Relaxed structures: Li2TiO3

Shear strain was applied to Li2TiO3 between [001] and [100]. The strain is the decrease of the right angle between them, in hundredths of a radian. Indices refer to the conventional cell of the ordered crystal (Immm). Only the atoms relaxed in the strained cells.

Li2TiO3 (Immm), +1.12% shear strain between [001] and [100], relaxed in PBEsol (VASP):
{"group": "C2/m", "cell": {"a": 9.316, "b": 3.946, "c": 2.907, "beta": 107.54}, "sites": [["Li", "4i", 0.1706, 0.5, 0.6669], ["O", "2b", 0, 0.5, 0], ["O", "4i", 0.1488, 0, 0.6449], ["Ti", "2a", 0, 0, 0]]}

Li2TiO3 (Immm), +2.25% shear strain between [001] and [100], relaxed in PBEsol (VASP):
{"group": "C2/m", "cell": {"a": 9.285, "b": 3.946, "c": 2.907, "beta": 106.95}, "sites": [["Li", "4i", 0.1703, 0.5, 0.6632], ["O", "2b", 0, 0.5, 0], ["O", "4i", 0.1487, 0, 0.6409], ["Ti", "2a", 0, 0, 0]]}

Li2TiO3 (Immm), +3.38% shear strain between [001] and [100], relaxed in PBEsol (VASP):
{"group": "C2/m", "cell": {"a": 9.255, "b": 3.946, "c": 2.908, "beta": 106.36}, "sites": [["Li", "4i", 0.17, 0.5, 0.6592], ["O", "2b", 0, 0.5, 0], ["O", "4i", 0.1486, 0, 0.6368], ["Ti", "2a", 0, 0, 0]]}
